Relaxed structures: Cs3ClBr2

Films of Cs3ClBr2 with (10-10) faces were cut to different thicknesses. Each has the bulk's composition, and bare surfaces. Indices refer to the conventional cell of the ordered crystal (P-3m1). On the cubic axes of the simpler crystal in which Cl and Br aren't told apart, (10-10) is of the type {211}. The in-plane lattice was held at the bulk's, and all atoms relaxed.

The (10-10) surface of Cs3ClBr2 (P-3m1), 4.3 Å film, relaxed in HSE06:
6
Lattice="5.1212 0 0 0 12.5663 0 0 0 15.8938" pbc="T T F"
Br 0 1.642 6.187
Cs 0 4.915 6.204
Cs 2.561 0 7.947
Cl 2.561 6.283 7.947
Cs 0 7.652 9.69
Br 0 10.925 9.707

The (10-10) surface of Cs3ClBr2 (P-3m1), 4.3 Å film, relaxed in PBEsol:
6
Lattice="5.0124 0 0 0 12.304 0 0 0 15.8938" pbc="T T F"
Br 0 1.597 6.191
Cs 0 4.825 6.216
Cs 2.506 0 7.947
Cl 2.506 6.152 7.947
Cs 0 7.479 9.677
Br 0 10.707 9.703

The (10-10) surface of Cs3ClBr2 (P-3m1), 4.3 Å film, relaxed in r2SCAN:
6
Lattice="5.0978 0 0 0 12.4947 0 0 0 15.8938" pbc="T T F"
Br 0 1.625 6.153
Cs 0 4.915 6.166
Cs 2.549 0 7.947
Cl 2.549 6.247 7.947
Cs 0 7.58 9.728
Br 0 10.87 9.741

The (10-10) surface of Cs3ClBr2 (P-3m1), 8.7 Å film, relaxed in HSE06:
12
Lattice="5.1212 0 0 0 12.5663 0 0 0 20.2346" pbc="T T F"
Br 0 10.616 6.545
Cs 0 4.7 6.691
Cs 2.561 12.356 7.962
Cl 2.561 6.128 8.094
Br 0 2.243 9.122
Cs 0 8.395 9.196
Cs 2.561 4.171 11.039
Br 2.561 10.324 11.112
Cl 0 6.438 12.141
Cs 0 0.21 12.272
Cs 2.561 7.866 13.543
Br 2.561 1.95 13.69

The (10-10) surface of Cs3ClBr2 (P-3m1), 8.7 Å film, relaxed in PBEsol:
12
Lattice="5.0124 0 0 0 12.304 0 0 0 20.2346" pbc="T T F"
Br 0 10.387 6.602
Cs 0 4.604 6.732
Cs 2.506 12.098 8.031
Cl 2.506 6.012 8.136
Br 0 2.21 9.142
Cs 0 8.211 9.216
Cs 2.506 4.093 11.019
Br 2.506 10.094 11.093
Cl 0 6.292 12.098
Cs 0 0.206 12.203
Cs 2.506 7.7 13.502
Br 2.506 1.917 13.633

The (10-10) surface of Cs3ClBr2 (P-3m1), 8.7 Å film, relaxed in r2SCAN:
12
Lattice="5.0978 0 0 0 12.4947 0 0 0 20.2346" pbc="T T F"
Br 0 10.558 6.539
Cs 0 4.674 6.665
Cs 2.549 12.297 8.001
Cl 2.549 6.099 8.112
Br 0 2.246 9.135
Cs 0 8.33 9.193
Cs 2.549 4.165 11.042
Br 2.549 10.249 11.099
Cl 0 6.396 12.122
Cs 0 0.198 12.234
Cs 2.549 7.821 13.569
Br 2.549 1.936 13.696

The (10-10) surface of Cs3ClBr2 (P-3m1), 13.0 Å film, relaxed in HSE06:
18
Lattice="5.1212 0 0 0 12.5663 0 0 0 24.5753" pbc="T T F"
Br 0 10.536 6.483
Cs 0 4.706 6.643
Cs 2.561 12.391 7.764
Cl 2.561 6.153 8.022
Br 0 2.258 9.11
Cs 0 8.397 9.214
Br 2.561 10.479 10.836
Cs 2.561 4.293 10.923
Cs 0 0 12.288
Cl 0 6.283 12.288
Br 2.561 2.087 13.739
Cs 2.561 8.273 13.653
Cs 0 4.17 15.361
Br 0 10.308 15.465
Cl 2.561 6.413 16.554
Cs 2.561 0.175 16.812
Cs 0 7.86 17.932
Br 0 2.031 18.092

The (10-10) surface of Cs3ClBr2 (P-3m1), 13.0 Å film, relaxed in PBEsol:
18
Lattice="5.0124 0 0 0 12.304 0 0 0 24.5753" pbc="T T F"
Br 0 10.304 6.599
Cs 0 4.578 6.737
Cs 2.506 12.145 7.867
Cl 2.506 6.017 8.099
Br 0 2.209 9.2
Cs 0 8.198 9.279
Br 2.506 10.255 10.853
Cs 2.506 4.203 10.955
Cs 0 0 12.288
Cl 0 6.152 12.288
Cs 2.506 8.101 13.621
Br 2.506 2.049 13.722
Cs 0 4.106 15.297
Br 0 10.095 15.375
Cl 2.506 6.287 16.477
Cs 2.506 0.159 16.708
Cs 0 7.726 17.838
Br 0 2 17.976

The (10-10) surface of Cs3ClBr2 (P-3m1), 13.0 Å film, relaxed in r2SCAN:
18
Lattice="5.0978 0 0 0 12.4947 0 0 0 24.5753" pbc="T T F"
Br 0 10.46 6.5
Cs 0 4.671 6.632
Cs 2.549 12.341 7.79
Cl 2.549 6.117 8.047
Br 0 2.247 9.145
Cs 0 8.319 9.239
Br 2.549 10.418 10.826
Cs 2.549 4.267 10.936
Cs 0 0 12.288
Cl 0 6.247 12.288
Cs 2.549 8.228 13.639
Br 2.549 2.077 13.749
Cs 0 4.176 15.336
Br 0 10.248 15.43
Cl 2.549 6.378 16.528
Cs 2.549 0.154 16.786
Cs 0 7.824 17.943
Br 0 2.035 18.076

The (10-10) surface of Cs3ClBr2 (P-3m1), 17.4 Å film, relaxed in HSE06:
24
Lattice="5.1212 0 0 0 12.5663 0 0 0 28.916" pbc="T T F"
Cs 0 6.871 5.873
Br 0 10.218 6.394
Cs 2.561 12.337 7.759
Cl 2.561 6.5 7.898
Br 0 1.986 9.137
Cs 0 8.425 9.599
Cs 2.561 4.193 10.562
Br 2.561 10.518 10.916
Cl 0 6.217 12.21
Cs 0 0.117 12.29
Br 2.561 2.235 13.731
Cs 2.561 8.191 13.76
Cs 0 4.376 15.156
Br 0 10.332 15.185
Cs 2.561 12.45 16.626
Cl 2.561 6.35 16.706
Br 0 2.048 18
Cs 0 8.373 18.354
Cs 2.561 4.142 19.317
Br 2.561 10.58 19.779
Cl 0 6.067 21.018
Cs 0 0.23 21.157
Br 2.561 2.349 22.522
Cs 2.561 5.695 23.043

The (10-10) surface of Cs3ClBr2 (P-3m1), 17.4 Å film, relaxed in PBEsol:
24
Lattice="5.0124 0 0 0 12.304 0 0 0 28.916" pbc="T T F"
Cs 0 6.713 6.016
Br 0 9.997 6.545
Cs 2.506 12.072 7.902
Cl 2.506 6.362 8.023
Br 0 1.928 9.262
Cs 0 8.232 9.671
Cs 2.506 4.099 10.649
Br 2.506 10.296 10.984
Cl 0 6.063 12.243
Cs 0 0.113 12.347
Br 2.506 2.205 13.762
Cs 2.506 7.999 13.751
Cs 0 4.305 15.165
Br 0 10.099 15.154
Cs 2.506 12.191 16.569
Cl 2.506 6.241 16.673
Br 0 2.008 17.932
Cs 0 8.205 18.267
Cs 2.506 4.072 19.245
Br 2.506 10.376 19.654
Cl 0 5.942 20.893
Cs 0 0.232 21.014
Br 2.506 2.307 22.371
Cs 2.506 5.591 22.9

The (10-10) surface of Cs3ClBr2 (P-3m1), 17.4 Å film, relaxed in r2SCAN:
24
Lattice="5.0978 0 0 0 12.4947 0 0 0 28.916" pbc="T T F"
Cs 0 6.799 5.902
Br 0 10.155 6.414
Cs 2.549 12.278 7.784
Cl 2.549 6.482 7.955
Br 0 1.991 9.159
Cs 0 8.378 9.602
Cs 2.549 4.178 10.604
Br 2.549 10.481 10.929
Cl 0 6.156 12.211
Cs 0 0.136 12.311
Cs 2.549 8.116 13.725
Br 2.549 2.247 13.767
Br 0 10.248 15.149
Cs 0 4.379 15.191
Cs 2.549 12.359 16.605
Cl 2.549 6.339 16.705
Br 0 2.013 17.987
Cs 0 8.316 18.312
Cs 2.549 4.117 19.314
Br 2.549 10.504 19.757
Cl 0 6.013 20.961
Cs 0 0.217 21.132
Br 2.549 2.34 22.502
Cs 2.549 5.696 23.014
